Relaxed structures: Ge5SSe2Te2

The S and Te atoms of Ge5SSe2Te2 were arranged in different patterns on the sites that they share. All patterns used one cell of 20 atoms with 6 of these sites, and the atoms and the lattice relaxed.

Ge5SSe2Te2 (P1), Cm order with 0% unlike pairs, relaxed in PBEsol (GPAW):
20
Lattice="-0.3871 -3.9969 4.0921 0.39 -3.9921 -4.0872 14.2469 1.9923 -0.2537" pbc="T T T"
Ge 5.835 -3.999 -3.268
Ge 2.977 -5.995 -1.513
Ge 2.975 -2.001 -1.515
Se 5.629 -1.996 -1.489
Ge 8.553 -2.004 -1.002
Te 11.386 -1.997 -0.83
Ge 0.157 -3.998 0.021
Ge 0.156 -0.003 0.019
S 2.69 -3.993 0.081
S 2.688 0.001 0.079
Ge 5.447 -4.002 0.821
Te 8.273 -3.997 0.926
Te 8.271 -0.002 0.924
Ge 11.395 -4 1.343
Ge 11.394 -0.005 1.341
Se 14.041 -3.995 1.512
Se 14.039 -0.001 1.509
Se 5.241 -1.998 2.6
Ge 8.165 -2.006 3.088
Te 10.997 -1.999 3.259

Ge5SSe2Te2 (P1), Cm order with 0% unlike pairs, relaxed in r2SCAN (VASP):
20
Lattice="-0.1995 -4.0241 4.3149 0.2042 -4.0219 -4.312 14.5582 2.0036 0.4131" pbc="T T T"
Ge 5.883 -4.03 -2.93
Ge 3.033 -6.037 -1.419
Ge 3.03 -2.014 -1.42
Se 5.612 -2.016 -1.218
Ge 8.803 -6.041 -0.504
Ge 8.8 -2.018 -0.506
Te 11.58 -2.015 -0.445
Ge 0.197 -4.022 -0.06
S 2.651 -4.023 0.096
S 2.648 0 0.095
Ge 5.681 -4.031 1.383
Te 8.453 -4.028 1.427
Te 8.451 -0.005 1.425
Ge 11.783 -4.029 1.945
Ge 11.78 -0.006 1.943
Se 14.363 -4.027 2.021
Se 14.361 -0.005 2.019
Se 5.41 -2.017 3.095
Te 11.378 -2.016 3.869
Ge -0.005 -4.024 4.254

Ge5SSe2Te2 (P1), relaxed in r2SCAN (VASP):
20
Lattice="-0.2521 -4.0116 4.349 0.26 -4.0082 -4.3449 14.553 1.991 0.2208" pbc="T T T"
Ge 0.344 -4.005 -4.324
Ge 5.94 -4.019 -3.125
Ge 3.108 -1.833 -1.588
Se 5.712 -1.913 -1.459
Ge 8.73 -2.2 -0.559
Ge 8.745 -5.848 -0.547
Te 11.545 -2.027 -0.512
S 2.689 -0.003 -0.044
Ge 0.033 -4.009 0.106
Te 2.838 -4.018 0.282
S 8.473 -4.027 1.018
Ge 5.828 -4.02 1.155
Te 8.428 -0.006 1.299
Ge 11.67 -4.028 1.905
Ge 11.692 -0.001 1.911
Se 14.261 -4.038 1.966
Se 14.301 0.018 1.953
Ge 2.857 -2.192 2.755
Se 5.47 -2.104 2.886
Te 11.322 -1.997 3.832

Ge5SSe2Te2 (P1), Cm order with 40% unlike pairs, relaxed in PBEsol (GPAW):
20
Lattice="-0.3865 -3.9908 4.081 0.3891 -3.9881 -4.0783 14.3686 1.9899 -0.2453" pbc="T T T"
Ge 14.602 -1.999 -4.208
Ge 5.981 -3.99 -3.286
Ge 11.765 -3.993 -2.495
Ge 3.118 -2 -1.746
Se 5.725 -1.995 -1.544
Ge 8.958 -1.998 -1.094
S 11.436 -1.994 -0.908
Ge 14.214 -2 -0.129
Te 2.658 -3.991 0.193
Te 2.656 -0.002 0.191
Ge 5.594 -3.991 0.794
Te 8.427 -3.991 0.854
Te 8.425 -0.002 0.853
Ge 11.377 -3.994 1.585
Se 14.011 -3.996 1.646
Se 14.01 -0.006 1.645
Ge 2.73 -2.001 2.333
Se 5.337 -1.997 2.535
Ge 8.571 -1.999 2.986
S 11.048 -1.995 3.171

Ge5SSe2Te2 (P1), Cm order with 40% unlike pairs, relaxed in r2SCAN (VASP):
20
Lattice="-0.1642 -4.0056 4.3378 0.1672 -4.0037 -4.3356 14.5606 1.997 0.5401" pbc="T T T"
Ge 14.679 -2.01 -3.321
Ge 5.969 -4.006 -3.16
Ge 11.85 -4.006 -2.126
Se 14.46 -4.012 -1.62
Ge 3.04 -6.012 -1.535
Ge 3.038 -2.007 -1.536
Se 5.637 -2.005 -1.495
Ge 8.996 -2.004 -0.707
S 11.403 -2.002 -0.662
Te 2.714 -4.007 0.419
Te 2.712 -0.003 0.418
Ge 14.513 -2.011 1.015
Ge 5.803 -4.007 1.177
Te 8.64 -4.004 1.258
Te 8.639 0.001 1.257
Ge 11.684 -4.007 2.211
Se 14.294 -4.013 2.717
Se 5.471 -2.006 2.842
Ge 8.831 -2.005 3.629
S 11.238 -2.003 3.674
